Relaxed structures: Ag2TaNbO6

Biaxial strain was applied to Ag2TaNbO6 in the (0001) plane. Positive strain is tensile. The atoms and the rest of the lattice relaxed, so that the only stress is the imposed one.

Ag2TaNbO6 (R3), -2% biaxial strain in the (0001) plane, relaxed in PBE (VASP):
{"group": "R3", "cell": {"a": 5.458, "c": 14.259}, "sites": [["Ag", "3a", 0, 0, 0.2497], ["Ag", "3a", 0, 0, 0.7502], ["Nb", "3a", 0, 0, 0.9954], ["O", "9b", 0.0015, 0.4354, 0.2554], ["O", "9b", 0.0023, 0.5675, 0.7554], ["Ta", "3a", 0, 0, 0.4958]]}

Ag2TaNbO6 (R3), -1% biaxial strain in the (0001) plane, relaxed in PBE (VASP):
{"group": "R3", "cell": {"a": 5.514, "c": 14.117}, "sites": [["Ag", "3a", 0, 0, 0.2501], ["Ag", "3a", 0, 0, 0.7507], ["Nb", "3a", 0, 0, 0.0052], ["O", "9b", 0.1032, 0.7682, 0.5776], ["O", "9b", 0.1042, 0.3344, 0.0776], ["Ta", "3a", 0, 0, 0.5048]]}

Ag2TaNbO6 (R3), +1% biaxial strain in the (0001) plane, relaxed in PBE (VASP):
{"group": "R3", "cell": {"a": 5.625, "c": 13.848}, "sites": [["Ag", "3a", 0, 0, 0.2483], ["Ag", "3a", 0, 0, 0.7492], ["Nb", "3a", 0, 0, 0.9938], ["O", "9b", 0.0003, 0.5587, 0.7563], ["O", "9b", 0.1099, 0.3335, 0.5897], ["Ta", "3a", 0, 0, 0.4944]]}

Ag2TaNbO6 (R3), +2% biaxial strain in the (0001) plane, relaxed in PBE (VASP):
{"group": "R3", "cell": {"a": 5.681, "c": 13.723}, "sites": [["Ag", "3a", 0, 0, 0.2513], ["Ag", "3a", 0, 0, 0.7523], ["Nb", "3a", 0, 0, 0.0066], ["O", "9b", 0.0005, 0.5549, 0.2435], ["O", "9b", 0.0009, 0.4477, 0.7433], ["Ta", "3a", 0, 0, 0.5059]]}

Ag2TaNbO6 (R3), +2% biaxial strain in the (0001) plane, other dimensions held, relaxed in PBE (VASP):
{"group": "R3", "cell": {"a": 5.681, "c": 13.981}, "sites": [["Ag", "3a", 0, 0, 0.2528], ["Ag", "3a", 0, 0, 0.7543], ["Nb", "3a", 0, 0, 0.0073], ["O", "9b", 0.0013, 0.5538, 0.2426], ["O", "9b", 0.0016, 0.4499, 0.7426], ["Ta", "3a", 0, 0, 0.5065]]}
